Relaxed structures: GaAlAs2

One point defect at a time was put into GaAlAs2: As-on-Ga antisite (site 2 of 2); As vacancy (next to 4 Ga). The perfect cell has 32 atoms. Its lattice was held, and the atoms relaxed.

GaAlAs2 (R3m), relaxed in PBEsol (GPAW):
{"group": "R3m", "cell": {"a": 4.023, "c": 39.38}, "sites": [["Al", "3a", 0, 0, 0.7499], ["Al", "3a", 0, 0, 0.9999], ["As", "3a", 0, 0, 0.0625], ["As", "3a", 0, 0, 0.3127], ["As", "3a", 0, 0, 0.5625], ["As", "3a", 0, 0, 0.8124], ["Ga", "3a", 0, 0, 0.25], ["Ga", "3a", 0, 0, 0.5]]}

A neutral As-on-Ga antisite (site 2 of 2) in GaAlAs2 (R3m), 32-atom cell, spin-polarized, relaxed in r2SCAN (VASP):
{"group": "R3m", "cell": {"a": 8.024, "c": 39.279}, "sites": [["Al", "3a", 0, 0, 0.7498], ["Al", "3a", 0, 0, 0.9999], ["Al", "9b", 0.1668, 0.3335, 0.0832], ["Al", "9b", 0.1676, 0.3352, 0.3339], ["As", "3a", 0, 0, 0.0625], ["As", "3a", 0, 0, 0.2501], ["As", "3a", 0, 0, 0.3171], ["As", "3a", 0, 0, 0.5624], ["As", "3a", 0, 0, 0.8114], ["As", "9b", 0.0002, 0.5001, 0.3127], ["As", "9b", 0.0141, 0.5071, 0.5612], ["As", "9b", 0.1668, 0.3335, 0.1457], ["As", "9b", 0.1673, 0.3346, 0.3963], ["Ga", "3a", 0, 0, 0.5], ["Ga", "9b", 0.0015, 0.5008, 0.2502], ["Ga", "9b", 0.002, 0.501, 0.4991]]}

A neutral As-on-Ga antisite (site 2 of 2) in GaAlAs2 (R3m), 32-atom cell, spin-polarized, relaxed in PBEsol (GPAW):
{"group": "R3m", "cell": {"a": 8.046, "c": 39.38}, "sites": [["Al", "3a", 0, 0, 0.0001], ["Al", "3a", 0, 0, 0.7495], ["Al", "9b", 0.1667, 0.3335, 0.0832], ["Al", "9b", 0.1674, 0.3348, 0.3338], ["As", "3a", 0, 0, 0.0627], ["As", "3a", 0, 0, 0.2493], ["As", "3a", 0, 0, 0.3153], ["As", "3a", 0, 0, 0.5624], ["As", "3a", 0, 0, 0.8114], ["As", "9b", 0, 0.5, 0.8124], ["As", "9b", 0.0001, 0.5001, 0.313], ["As", "9b", 0.0141, 0.507, 0.5615], ["As", "9b", 0.1667, 0.3334, 0.3961], ["Ga", "3a", 0, 0, 0.4998], ["Ga", "9b", 0.0018, 0.5009, 0.4992], ["Ga", "9b", 0.0025, 0.5012, 0.2506]]}

A neutral As vacancy (next to 4 Ga) in GaAlAs2 (R3m), 32-atom cell, relaxed in r2SCAN (VASP):
{"group": "R3m", "cell": {"a": 8.024, "c": 39.279}, "sites": [["Al", "3a", 0, 0, 0.25], ["Al", "3a", 0, 0, 0.4993], ["Al", "9b", 0.1667, 0.3334, 0.833], ["Al", "9b", 0.1681, 0.3362, 0.5841], ["As", "3a", 0, 0, 0.3124], ["As", "3a", 0, 0, 0.5635], ["As", "3a", 0, 0, 0.8124], ["As", "9b", 0.002, 0.501, 0.8114], ["As", "9b", 0.1667, 0.3334, 0.8957], ["As", "9b", 0.1677, 0.3354, 0.3948], ["As", "9b", 0.1711, 0.3423, 0.6472], ["Ga", "3a", 0, 0, 0.0099], ["Ga", "3a", 0, 0, 0.7499], ["Ga", "9b", 0.0005, 0.5003, 0.7482], ["Ga", "9b", 0.1684, 0.3368, 0.3323]]}

A neutral As vacancy (next to 4 Ga) in GaAlAs2 (R3m), 32-atom cell, relaxed in PBEsol (GPAW):
{"group": "R3m", "cell": {"a": 8.046, "c": 39.38}, "sites": [["Al", "3a", 0, 0, 0.75], ["Al", "3a", 0, 0, 0.9994], ["Al", "9b", 0.1667, 0.3334, 0.333], ["Al", "9b", 0.1684, 0.3369, 0.0843], ["As", "3a", 0, 0, 0.0637], ["As", "3a", 0, 0, 0.3124], ["As", "3a", 0, 0, 0.8123], ["As", "9b", 0.0022, 0.5011, 0.3113], ["As", "9b", 0.1667, 0.3334, 0.3957], ["As", "9b", 0.1676, 0.3353, 0.8945], ["As", "9b", 0.1729, 0.3458, 0.1474], ["Ga", "3a", 0, 0, 0.2498], ["Ga", "3a", 0, 0, 0.5119], ["Ga", "9b", 0.0027, 0.5013, 0.2479], ["Ga", "9b", 0.1688, 0.3376, 0.8318]]}
